Relaxed structures: TiTaMo2

In TiTaMo2, one Ta atom in 8 was replaced by Zr, Nb or Hf. All runs used one cell of 32 atoms, in which the atoms and the lattice relaxed.

TiTaMo2 (P4/mmm), relaxed in r2SCAN:
{"group": "P4/mmm", "cell": {"a": 4.514, "c": 3.18}, "sites": [["Mo", "2e", 0, 0.5, 0.5], ["Ta", "1c", 0.5, 0.5, 0], ["Ti", "1a", 0, 0, 0]]}

TiTaMo2 (P4/mmm), relaxed in PBEsol:
{"group": "P4/mmm", "cell": {"a": 4.477, "c": 3.159}, "sites": [["Mo", "2e", 0, 0.5, 0.5], ["Ta", "1c", 0.5, 0.5, 0], ["Ti", "1a", 0, 0, 0]]}

TiTaMo2 (P4/mmm), relaxed in r2SCAN+SOC:
{"group": "P4/mmm", "cell": {"a": 4.513, "c": 3.18}, "sites": [["Mo", "2e", 0, 0.5, 0.5], ["Ta", "1c", 0.5, 0.5, 0], ["Ti", "1a", 0, 0, 0]]}

TiTaMo2 (P4/mmm), relaxed in HSE06:
{"group": "P4/mmm", "cell": {"a": 4.503, "c": 3.166}, "sites": [["Mo", "2e", 0, 0.5, 0.5], ["Ta", "1c", 0.5, 0.5, 0], ["Ti", "1a", 0, 0, 0]]}

Zr substituting for Ta in TiTaMo2 (P4/mmm), 1 in 8, relaxed in r2SCAN:
{"group": "I4/mmm", "cell": {"a": 9.04, "c": 12.768}, "sites": [["Mo", "16n", 0, 0.2495, 0.1246], ["Mo", "16n", 0, 0.2529, 0.373], ["Ta", "2a", 0, 0, 0], ["Ta", "4c", 0, 0.5, 0], ["Ta", "4d", 0, 0.5, 0.25], ["Ta", "4e", 0, 0, 0.2488], ["Ti", "8f", 0.25, 0.25, 0.25], ["Ti", "8h", 0.2486, 0.2486, 0], ["Zr", "2b", 0, 0, 0.5]]}

Zr substituting for Ta in TiTaMo2 (P4/mmm), 1 in 8, relaxed in PBEsol:
{"group": "I4/mmm", "cell": {"a": 8.967, "c": 12.682}, "sites": [["Mo", "16n", 0, 0.2496, 0.1247], ["Mo", "16n", 0, 0.2525, 0.3733], ["Ta", "2a", 0, 0, 0], ["Ta", "4c", 0, 0.5, 0], ["Ta", "4d", 0, 0.5, 0.25], ["Ta", "4e", 0, 0, 0.2489], ["Ti", "8f", 0.25, 0.25, 0.25], ["Ti", "8h", 0.2487, 0.2487, 0], ["Zr", "2b", 0, 0, 0.5]]}

Zr substituting for Ta in TiTaMo2 (P4/mmm), 1 in 8, relaxed in r2SCAN+SOC:
{"group": "I4/mmm", "cell": {"a": 9.039, "c": 12.769}, "sites": [["Mo", "16n", 0, 0.2496, 0.1245], ["Mo", "16n", 0, 0.2529, 0.3729], ["Ta", "2a", 0, 0, 0], ["Ta", "4c", 0, 0.5, 0], ["Ta", "4d", 0, 0.5, 0.25], ["Ta", "4e", 0, 0, 0.2487], ["Ti", "8f", 0.25, 0.25, 0.25], ["Ti", "8h", 0.2487, 0.2487, 0], ["Zr", "2b", 0, 0, 0.5]]}

Zr substituting for Ta in TiTaMo2 (P4/mmm), 1 in 8, relaxed in HSE06:
{"group": "I4/mmm", "cell": {"a": 9.016, "c": 12.718}, "sites": [["Mo", "16n", 0, 0.2495, 0.1245], ["Mo", "16n", 0, 0.253, 0.3728], ["Ta", "2a", 0, 0, 0], ["Ta", "4c", 0, 0.5, 0], ["Ta", "4d", 0, 0.5, 0.25], ["Ta", "4e", 0, 0, 0.2488], ["Ti", "8f", 0.25, 0.25, 0.25], ["Ti", "8h", 0.2486, 0.2486, 0], ["Zr", "2b", 0, 0, 0.5]]}

Nb substituting for Ta in TiTaMo2 (P4/mmm), 1 in 8, relaxed in r2SCAN:
{"group": "I4/mmm", "cell": {"a": 9.025, "c": 12.723}, "sites": [["Mo", "16n", 0, 0.2491, 0.3753], ["Mo", "16n", 0, 0.2505, 0.1252], ["Nb", "2b", 0, 0, 0.5], ["Ta", "2a", 0, 0, 0], ["Ta", "4c", 0, 0.5, 0], ["Ta", "4d", 0, 0.5, 0.25], ["Ta", "4e", 0, 0, 0.249], ["Ti", "8f", 0.25, 0.25, 0.25], ["Ti", "8h", 0.2487, 0.2487, 0]]}

Nb substituting for Ta in TiTaMo2 (P4/mmm), 1 in 8, relaxed in PBEsol:
{"group": "I4/mmm", "cell": {"a": 8.952, "c": 12.641}, "sites": [["Mo", "16n", 0, 0.2493, 0.3753], ["Mo", "16n", 0, 0.2503, 0.1252], ["Nb", "2b", 0, 0, 0.5], ["Ta", "2a", 0, 0, 0], ["Ta", "4c", 0, 0.5, 0], ["Ta", "4d", 0, 0.5, 0.25], ["Ta", "4e", 0, 0, 0.2493], ["Ti", "8f", 0.25, 0.25, 0.25], ["Ti", "8h", 0.249, 0.249, 0]]}

Nb substituting for Ta in TiTaMo2 (P4/mmm), 1 in 8, relaxed in r2SCAN+SOC:
{"group": "I4/mmm", "cell": {"a": 9.023, "c": 12.725}, "sites": [["Mo", "16n", 0, 0.2491, 0.3753], ["Mo", "16n", 0, 0.2505, 0.1252], ["Nb", "2b", 0, 0, 0.5], ["Ta", "2a", 0, 0, 0], ["Ta", "4c", 0, 0.5, 0], ["Ta", "4d", 0, 0.5, 0.25], ["Ta", "4e", 0, 0, 0.2489], ["Ti", "8f", 0.25, 0.25, 0.25], ["Ti", "8h", 0.2487, 0.2487, 0]]}

Nb substituting for Ta in TiTaMo2 (P4/mmm), 1 in 8, relaxed in HSE06:
{"group": "I4/mmm", "cell": {"a": 9.001, "c": 12.669}, "sites": [["Mo", "16n", 0, 0.2479, 0.3759], ["Mo", "16n", 0, 0.251, 0.1255], ["Nb", "2b", 0, 0, 0.5], ["Ta", "2a", 0, 0, 0], ["Ta", "4c", 0, 0.5, 0], ["Ta", "4d", 0, 0.5, 0.25], ["Ta", "4e", 0, 0, 0.2487], ["Ti", "8f", 0.25, 0.25, 0.25], ["Ti", "8h", 0.2477, 0.2477, 0]]}

Hf substituting for Ta in TiTaMo2 (P4/mmm), 1 in 8, relaxed in r2SCAN:
{"group": "I4/mmm", "cell": {"a": 9.04, "c": 12.756}, "sites": [["Hf", "2b", 0, 0, 0.5], ["Mo", "16n", 0, 0.2493, 0.1245], ["Mo", "16n", 0, 0.2534, 0.373], ["Ta", "2a", 0, 0, 0], ["Ta", "4c", 0, 0.5, 0], ["Ta", "4d", 0, 0.5, 0.25], ["Ta", "4e", 0, 0, 0.2499], ["Ti", "8f", 0.25, 0.25, 0.25], ["Ti", "8h", 0.25, 0.25, 0.5]]}

Hf substituting for Ta in TiTaMo2 (P4/mmm), 1 in 8, relaxed in PBEsol:
{"group": "I4/mmm", "cell": {"a": 8.966, "c": 12.675}, "sites": [["Hf", "2b", 0, 0, 0.5], ["Mo", "16n", 0, 0.2495, 0.1246], ["Mo", "16n", 0, 0.2528, 0.3733], ["Ta", "2a", 0, 0, 0], ["Ta", "4c", 0, 0.5, 0], ["Ta", "4d", 0, 0.5, 0.25], ["Ta", "4e", 0, 0, 0.2498], ["Ti", "8f", 0.25, 0.25, 0.25], ["Ti", "8h", 0.2498, 0.2498, 0]]}

Hf substituting for Ta in TiTaMo2 (P4/mmm), 1 in 8, relaxed in r2SCAN+SOC:
{"group": "I4/mmm", "cell": {"a": 9.039, "c": 12.758}, "sites": [["Hf", "2b", 0, 0, 0.5], ["Mo", "16n", 0, 0.2493, 0.1245], ["Mo", "16n", 0, 0.2534, 0.373], ["Ta", "2a", 0, 0, 0], ["Ta", "4c", 0, 0.5, 0], ["Ta", "4d", 0, 0.5, 0.25], ["Ta", "4e", 0, 0, 0.2499], ["Ti", "8f", 0.25, 0.25, 0.25], ["Ti", "8h", 0.2499, 0.2499, 0.5]]}

Hf substituting for Ta in TiTaMo2 (P4/mmm), 1 in 8, relaxed in HSE06:
{"group": "I4/mmm", "cell": {"a": 9.022, "c": 12.7}, "sites": [["Hf", "2b", 0, 0, 0.5], ["Mo", "16n", 0, 0.2489, 0.1242], ["Mo", "16n", 0, 0.2542, 0.3724], ["Ta", "2a", 0, 0, 0], ["Ta", "4c", 0, 0.5, 0], ["Ta", "4d", 0, 0.5, 0.25], ["Ta", "4e", 0, 0, 0.25], ["Ti", "8f", 0.25, 0.25, 0.25], ["Ti", "8h", 0.2493, 0.2493, 0.5]]}
